Orthorhombic Cs2AlH3F2 from first principles

This crystal was modelled from Cs2AlF5 (P4/mmm) by replacing 60% of the F by H in an ordered pattern.

How was it computed?
Structure relaxed by HSE06 in the program VASP. Relaxed separately: r2SCAN (VASP) and the machine-learned potential SevenNet-l3i5.

Computing times, on virtual CPUs of a shared AMD EPYC server
Method | k-points | One run
HSE06 (VASP) | 2×2×3 | not given
r2SCAN (VASP) | 4×4×7 | not given
rSCAN (Quantum ESPRESSO) | 4×4×7 | 9.3 min on 4 CPUs
MGGAC (VASP) | 4×4×7 | not given
M05-2X (VASP) | 2×2×4 | not given
HSE06+BSE (VASP) | 4×4×7 | not given
SevenNet-l3i5 | n/a | under 1 s on 1 CPU
One run is the wall time to compute the 8-atom cell from scratch, at fixed geometry with those k-points, plus any analysis of its bands, orbitals and charges, which differs between methods. Semilocal runs correct the energies, forces and stresses of HSE06 (VASP) for a coarse k-mesh, and a single run's time leaves them out. The time of a method with +BSE in its name includes its semilocal bands and screening, but not the run whose gap it borrows.

The HSE06 k-mesh is coarse, which can put its gap about 0.1 eV off.

Where are the atoms?
data_Cs2AlH3F2
_symmetry_space_group_name_H-M 'Amm2'
_symmetry_Int_Tables_number 38
_cell_length_a 3.939
_cell_length_b 9.122
_cell_length_c 9.206
_cell_angle_alpha 90
_cell_angle_beta 90
_cell_angle_gamma 90
loop_
_atom_site_label
_atom_site_fract_x
_atom_site_fract_y
_atom_site_fract_z
F1 0.5 0 0.9992
H1 0 0.3126 0.4976
H2 0 0 0.8085
F2 0 0 0.1947
Al1 0 0 0.9966
Cs1 0.5 0.2493 0.2529

What does the calculation predict?
Property | HSE06 | r2SCAN | SevenNet-l3i5
Band gap (eV) | 3.97 | 3.35 | n/a
Formation energy (eV/atom) | −1.486 | −1.586 | −1.406
Volume per atom (Å³) | 20.67 | 20.42 | 22.36
Bulk modulus (GPa) | 23 | 23 | n/a

In HSE06 the gap is indirect. M05-2X typically makes a semiconductor's gap 2.1 eV too wide. The hybrid M05-2X in the program VASP disagrees on the band gap, giving 6.00 eV. Local-orbital LDA in the program SIESTA disagrees on the volume per atom, giving 18.23 Å³. Excitons were added by the Bethe-Salpeter equation (HSE06+BSE, in VASP), on r2SCAN bands moved rigidly to the gap of HSE06. In tests, such excitons' binding energies lay 10 to 90% above those of published calculations. The ions are held still. In a polar crystal their screening weakens the real binding, at times severalfold if it is well under 1 eV. The equation's k-mesh and limited bands can put its refractive index 5% off, or 10% near the absorption edge. HSE06's gap is often 1 to 3 eV too narrow in a wide-gap crystal, and about 1 eV in a thin film, which puts the excitons too low by as much, and an index up to 15% too high. In HSE06+BSE, the lowest direct exciton's binding energy is 1.18 eV, the lowest bright exciton's energy is 2.91 eV and the mean refractive index at 589 nm is 1.76. The binding energy counts from the smallest direct gap, and that exciton is bright.

What is known of its stability?
At 0 K, PBEsol in the program Quantum ESPRESSO finds no imaginary vibration at the zone centre, though SevenNet-l3i5 finds it unstable, with imaginary vibration at the zone centre (down to 142i cm⁻¹). Its HSE06 energy of mixing from Cs2AlF5 and Cs2AlH5 in the P4/mmm structure is +21 meV/atom.